Relaxed structures: Li2AgP

The amount of Cd in Li2AgP was varied, by putting it in place of one Li atom in cells of 32 and 8 atoms. In each cell the atoms and the lattice relaxed.

Li2AgP (P63/mmc), relaxed in optB88-vdW (SIESTA):
{"group": "P6_3/mmc", "cell": {"a": 4.405, "c": 7.661}, "sites": [["Ag", "2b", 0, 0, 0.25], ["Li", "4f", "1/3", "2/3", 0.0791], ["P", "2d", "1/3", "2/3", 0.75]]}

Cd substituting for Li in Li2AgP (P63/mmc), 6.25% Cd, relaxed in r2SCAN (VASP):
{"group": "P3m1", "cell": {"a": 8.694, "c": 7.681}, "sites": [["Ag", "1a", 0, 0, 0.2876], ["Ag", "1a", 0, 0, 0.6803], ["Ag", "3d", 0.5008, 0.0016, 0.7555], ["Ag", "3d", 0.5011, 0.0023, 0.2514], ["Cd", "1b", "1/3", "2/3", 0.0483], ["Li", "1b", "1/3", "2/3", 0.3968], ["Li", "1c", "2/3", "1/3", 0.5931], ["Li", "1c", "2/3", "1/3", 0.9316], ["Li", "3d", 0.1451, 0.2903, 0.9143], ["Li", "3d", 0.1736, 0.3473, 0.5756], ["Li", "3d", 0.333, 0.1665, 0.0925], ["Li", "3d", 0.3381, 0.1691, 0.4322], ["P", "1b", "1/3", "2/3", 0.717], ["P", "1c", "2/3", "1/3", 0.2624], ["P", "3d", 0.1657, 0.3315, 0.2457], ["P", "3d", 0.3317, 0.1659, 0.7604]]}

Cd substituting for Li in Li2AgP (P63/mmc), 6.25% Cd, relaxed in PBE (VASP):
{"group": "P3m1", "cell": {"a": 8.749, "c": 7.711}, "sites": [["Ag", "1a", 0, 0, 0.2763], ["Ag", "1a", 0, 0, 0.6774], ["Ag", "3d", 0.501, 0.0019, 0.751], ["Ag", "3d", 0.5014, 0.0028, 0.2621], ["Cd", "1b", "1/3", "2/3", 0.049], ["Li", "1b", "1/3", "2/3", 0.398], ["Li", "1c", "2/3", "1/3", 0.5863], ["Li", "1c", "2/3", "1/3", 0.9239], ["Li", "3d", 0.1427, 0.2853, 0.9173], ["Li", "3d", 0.1744, 0.3487, 0.5755], ["Li", "3d", 0.3316, 0.1658, 0.4335], ["Li", "3d", 0.3412, 0.1706, 0.0916], ["P", "1b", "1/3", "2/3", 0.7172], ["P", "1c", "2/3", "1/3", 0.256], ["P", "3d", 0.1659, 0.3318, 0.2468], ["P", "3d", 0.3312, 0.1656, 0.7609]]}

Cd substituting for Li in Li2AgP (P63/mmc), 6.25% Cd, relaxed in optB88-vdW (SIESTA):
{"group": "P3m1", "cell": {"a": 8.825, "c": 7.736}, "sites": [["Ag", "1c", "2/3", "1/3", 0.3211], ["Ag", "1c", "2/3", "1/3", 0.7008], ["Ag", "3d", 0.1656, 0.3313, 0.2171], ["Ag", "3d", 0.1694, 0.3388, 0.7804], ["Cd", "1a", 0, 0, 0.967], ["Li", "1a", 0, 0, 0.6201], ["Li", "1b", "1/3", "2/3", 0.0468], ["Li", "1b", "1/3", "2/3", 0.3874], ["Li", "3d", 0.0136, 0.5068, 0.5655], ["Li", "3d", 0.3181, 0.159, 0.4284], ["Li", "3d", 0.3777, 0.1888, 0.0844], ["Li", "3d", 0.5068, 0.0135, 0.9094], ["P", "1a", 0, 0, 0.3018], ["P", "1b", "1/3", "2/3", 0.7183], ["P", "3d", 0.3367, 0.1683, 0.7558], ["P", "3d", 0.5007, 0.0013, 0.2381]]}

Cd substituting for Li in Li2AgP (P63/mmc), 25% Cd, relaxed in r2SCAN (VASP) (doubtful):
8
Lattice="4.3589 0 0 -2.1795 3.7749 0 0 0 7.9684" pbc="T T T"
Li 0 2.517 0.831
P 2.179 1.258 1.887
Ag 0 0 2.474
Li 0 2.517 3.524
Li 2.179 1.258 4.404
Ag 0 0 5.341
P 0 2.517 6.13
Cd 2.179 1.258 7.283

Cd substituting for Li in Li2AgP (P63/mmc), 25% Cd, relaxed in PBE (VASP):
8
Lattice="4.3923 0 0 -2.1961 3.8038 0 0 0 8.0166" pbc="T T T"
Li 0 2.536 0.846
P 2.196 1.268 1.907
Ag 0 0 2.469
Li 0 2.536 3.549
Li 2.196 1.268 4.444
Ag 0 0 5.375
P 0 2.536 6.151
Cd 2.196 1.268 7.327

Cd substituting for Li in Li2AgP (P63/mmc), 25% Cd, relaxed in optB88-vdW (SIESTA):
8
Lattice="4.4216 0 0 -2.2108 3.8292 0 0 0 8.0539" pbc="T T T"
Li 0 2.553 0.843
P 2.211 1.276 1.914
Ag 0 0 2.496
Li 0 2.553 3.581
Li 2.211 1.276 4.468
Ag 0 0 5.353
P 0 2.553 6.205
Cd 2.211 1.276 7.355
